Relaxed structures: WCo3

Biaxial strain was applied to WCo3 in the (10-10) plane. Positive strain is tensile. The atoms and the rest of the lattice relaxed, so that the only stress is the imposed one.

WCo3 (P63/mmc), -0.8% biaxial strain in the (10-10) plane, spin-polarized, relaxed in PBEsol:
{"group": "Cmcm", "cell": {"a": 5.006, "b": 8.791, "c": 4.012}, "sites": [["Co", "4c", 0, 0.1617, 0.75], ["Co", "8g", 0.2428, 0.0804, 0.25], ["W", "4c", 0, 0.3326, 0.25]]}

WCo3 (P63/mmc), -0.8% biaxial strain in the (10-10) plane, spin-polarized, relaxed in r2SCAN (doubtful):
{"group": "Cmcm", "cell": {"a": 5.012, "b": 8.799, "c": 4.078}, "sites": [["Co", "4c", 0, 0.1631, 0.75], ["Co", "8g", 0.2442, 0.0804, 0.25], ["W", "4c", 0, 0.3321, 0.25]]}

WCo3 (P63/mmc), +0.8% biaxial strain in the (10-10) plane, spin-polarized, relaxed in PBEsol:
{"group": "Cmcm", "cell": {"a": 5.086, "b": 8.692, "c": 4.077}, "sites": [["Co", "4c", 0, 0.1618, 0.75], ["Co", "8g", 0.2425, 0.0813, 0.25], ["W", "4c", 0, 0.334, 0.25]]}

WCo3 (P63/mmc), +0.8% biaxial strain in the (10-10) plane, spin-polarized, relaxed in r2SCAN (doubtful):
{"group": "Cmcm", "cell": {"a": 5.093, "b": 8.706, "c": 4.143}, "sites": [["Co", "4c", 0, 0.1627, 0.75], ["Co", "8g", 0.2444, 0.0821, 0.25], ["W", "4c", 0, 0.3342, 0.25]]}

WCo3 (P63/mmc), +0.8% biaxial strain in the (10-10) plane, spin-polarized, relaxed in HSE06 (doubtful):
{"group": "Cmcm", "cell": {"a": 5.08, "b": 8.687, "c": 4.229}, "sites": [["Co", "4c", 0, 0.1633, 0.75], ["Co", "8g", 0.2454, 0.0827, 0.25], ["W", "4c", 0, 0.3344, 0.25]]}

WCo3 (P63/mmc), +1.6% biaxial strain in the (10-10) plane, spin-polarized, relaxed in PBEsol:
{"group": "Cmcm", "cell": {"a": 5.127, "b": 8.645, "c": 4.109}, "sites": [["Co", "4c", 0, 0.1618, 0.75], ["Co", "8g", 0.2423, 0.0817, 0.25], ["W", "4c", 0, 0.3345, 0.25]]}

WCo3 (P63/mmc), +1.6% biaxial strain in the (10-10) plane, spin-polarized, relaxed in r2SCAN (doubtful):
{"group": "Cmcm", "cell": {"a": 5.133, "b": 8.662, "c": 4.176}, "sites": [["Co", "4c", 0, 0.1625, 0.75], ["Co", "8g", 0.2446, 0.0827, 0.25], ["W", "4c", 0, 0.3349, 0.25]]}

WCo3 (P63/mmc), +1.6% biaxial strain in the (10-10) plane, spin-polarized, relaxed in HSE06 (doubtful):
{"group": "Cmcm", "cell": {"a": 5.12, "b": 8.69, "c": 4.263}, "sites": [["Co", "4c", 0, 0.1653, 0.75], ["Co", "8g", 0.2456, 0.0835, 0.25], ["W", "4c", 0, 0.3365, 0.25]]}

WCo3 (P63/mmc), +1.6% biaxial strain in the (10-10) plane, other dimensions held, spin-polarized, relaxed in PBEsol:
{"group": "Cmcm", "cell": {"a": 5.127, "b": 8.74, "c": 4.109}, "sites": [["Co", "4c", 0, 0.1619, 0.75], ["Co", "8g", 0.2427, 0.0814, 0.25], ["W", "4c", 0, 0.334, 0.25]]}

WCo3 (P63/mmc), +1.6% biaxial strain in the (10-10) plane, other dimensions held, spin-polarized, relaxed in r2SCAN (doubtful):
{"group": "Cmcm", "cell": {"a": 5.133, "b": 8.751, "c": 4.176}, "sites": [["Co", "4c", 0, 0.163, 0.75], ["Co", "8g", 0.2449, 0.0824, 0.25], ["W", "4c", 0, 0.3344, 0.25]]}

WCo3 (P63/mmc), +1.6% biaxial strain in the (10-10) plane, other dimensions held, spin-polarized, relaxed in HSE06 (doubtful):
{"group": "Cmcm", "cell": {"a": 5.12, "b": 8.729, "c": 4.263}, "sites": [["Co", "4c", 0, 0.1657, 0.75], ["Co", "8g", 0.246, 0.0832, 0.25], ["W", "4c", 0, 0.336, 0.25]]}
